Relaxed structures: CdCuZnTe3

A uniaxial stress strained CdCuZnTe3 along [010]. Positive strain is tensile. Indices refer to the conventional cell of the ordered crystal (Imm2). On the tetragonal axes of the simpler crystal in which Zn and Cu aren't told apart, [010] is of the type <100>. The atoms and the rest of the lattice relaxed, so that the only stress is the imposed one.

CdCuZnTe3 (Imm2), relaxed in PBEsol (VASP):
{"group": "Imm2", "cell": {"a": 4.276, "b": 4.308, "c": 18.576}, "sites": [["Cd", "2a", 0, 0, 0.6695], ["Cu", "2a", 0, 0, 0.3375], ["Te", "2b", 0, 0.5, 0.2654], ["Te", "2b", 0, 0.5, 0.5739], ["Te", "2b", 0, 0.5, 0.9114], ["Zn", "2a", 0, 0, 0.9922]]}

CdCuZnTe3 (Imm2), -0.5% uniaxial strain along [010], relaxed in PBEsol (VASP):
{"group": "Imm2", "cell": {"a": 4.275, "b": 4.287, "c": 18.652}, "sites": [["Cd", "2a", 0, 0, 0.6695], ["Cu", "2a", 0, 0, 0.3377], ["Te", "2b", 0, 0.5, 0.2651], ["Te", "2b", 0, 0.5, 0.5738], ["Te", "2b", 0, 0.5, 0.9114], ["Zn", "2a", 0, 0, 0.9924]]}

CdCuZnTe3 (Imm2), +0.5% uniaxial strain along [010], relaxed in PBEsol (VASP):
{"group": "Imm2", "cell": {"a": 4.277, "b": 4.33, "c": 18.502}, "sites": [["Cd", "2b", 0, 0.5, 0.6694], ["Cu", "2b", 0, 0.5, 0.3373], ["Te", "2a", 0, 0, 0.2658], ["Te", "2a", 0, 0, 0.5741], ["Te", "2a", 0, 0, 0.9115], ["Zn", "2b", 0, 0.5, 0.992]]}

CdCuZnTe3 (Imm2), +1% uniaxial strain along [010], relaxed in PBEsol (VASP):
{"group": "Imm2", "cell": {"a": 4.279, "b": 4.352, "c": 18.427}, "sites": [["Cd", "2b", 0, 0.5, 0.6693], ["Cu", "2b", 0, 0.5, 0.3371], ["Te", "2a", 0, 0, 0.2661], ["Te", "2a", 0, 0, 0.5742], ["Te", "2a", 0, 0, 0.9115], ["Zn", "2b", 0, 0.5, 0.9918]]}

CdCuZnTe3 (Imm2), +1% uniaxial strain along [010], other dimensions held, relaxed in PBEsol (VASP):
{"group": "Imm2", "cell": {"a": 4.276, "b": 4.352, "c": 18.576}, "sites": [["Cd", "2b", 0, 0.5, 0.6692], ["Cu", "2b", 0, 0.5, 0.337], ["Te", "2a", 0, 0, 0.2659], ["Te", "2a", 0, 0, 0.5743], ["Te", "2a", 0, 0, 0.9117], ["Zn", "2b", 0, 0.5, 0.9919]]}
